Computed properties of BaSrCrO4 (P21/m)

The starting structure is a calculated one from the Alexandria database (agm005051240).

We optimised the atoms and lattice with plane-wave HSE06 in our DFT code, keeping the symmetry. For comparison we relaxed it with r2SCAN (our DFT code) and the machine-learned potential SevenNet-l3i5.

Computing times, on virtual CPUs of a shared AMD EPYC server
Method | k-points | One run
HSE06 (our DFT code) | 5×5×4 | 68 s on 8 CPUs
HSE06 (VASP) | 3×3×2 | not given
r2SCAN (our DFT code) | 5×5×4 | 88 s on 2 CPUs
r2SCAN+rVV10 (our DFT code) | 5×5×4 | 48 s on 8 CPUs
HISS (our DFT code) | 3×3×2 | 75 s on 2 CPUs
SevenNet-l3i5 | n/a | under 1 s on 1 CPU
PBEsol+DMFT (w2dynamics) | 6×6×6 | not given
One run is the wall time to compute the 14-atom cell from scratch, at fixed geometry with those k-points, plus any analysis of its bands, orbitals and charges, which differs between methods. Semilocal runs correct the energies, forces and stresses of HSE06 (VASP) and HISS (our DFT code) for a coarse k-mesh, and a single run's time leaves them out. DMFT's k-points and times are for primitive cells, which can have fewer atoms, and one run covers its bands and all the iterations of its loop.

Bulk BaSrCrO4 was computed with parallel spins. At its relaxed geometry under PBEsol, the lower of two antiparallel starts ends within 15 meV per magnetic atom, so the true order is left open.

The crystal is monoclinic (P21/m). Its primitive cell in POSCAR format:
BaSrCrO4
1.0
5.9079 0 -0.0048
0 5.9322 0
-2.3016 0 6.8318
O Cr Sr Ba
8 2 2 2
Direct
0.9221 0.75 0.0598
0.0779 0.25 0.9402
0.94 0.75 0.6647
0.06 0.25 0.3353
0.4503 0.0224 0.2367
0.5497 0.9776 0.7633
0.5497 0.5224 0.7633
0.4503 0.4776 0.2367
0.7548 0.75 0.8137
0.2452 0.25 0.1863
0.3079 0.75 0.9634
0.6921 0.25 0.0366
0.2128 0.75 0.431
0.7872 0.25 0.569

Band gap (eV): HSE06 gives 3.36, r2SCAN gives 1.53
Formation energy (eV/atom): HSE06 gives −2.553, r2SCAN gives −2.751
Spin moment per atom (μB): HSE06 gives 0.29, r2SCAN gives 0.29
Volume per atom (Å³): HSE06 gives 17.10, r2SCAN gives 16.92, SevenNet-l3i5 gives 17.68
Harmonic-mean electron mass (m_e): r2SCAN gives 1.329

The hybrid HISS in our DFT code disagrees on the band gap, giving 4.40 eV. PBEsol in our DFT code disagrees on the band gap, giving 0.64 eV. Dynamical mean-field theory (PBEsol+DMFT in w2dynamics; U = 5.7 eV and J = 0.7 eV on Cr d; a static U of 8 eV on O p) describes the paramagnet at 600 K. Such results depend on U and J, and a gap is typically 0.6 eV off. The paramagnet is an insulator, whose states are 67% Cr d just below the gap and 73% just above. It has a gap of about 1.5 eV and unscreened d moments of up to 1.8 μB.

At 0 K, PBEsol in our DFT code finds it unstable, with imaginary vibration at the zone centre (down to 67i cm⁻¹).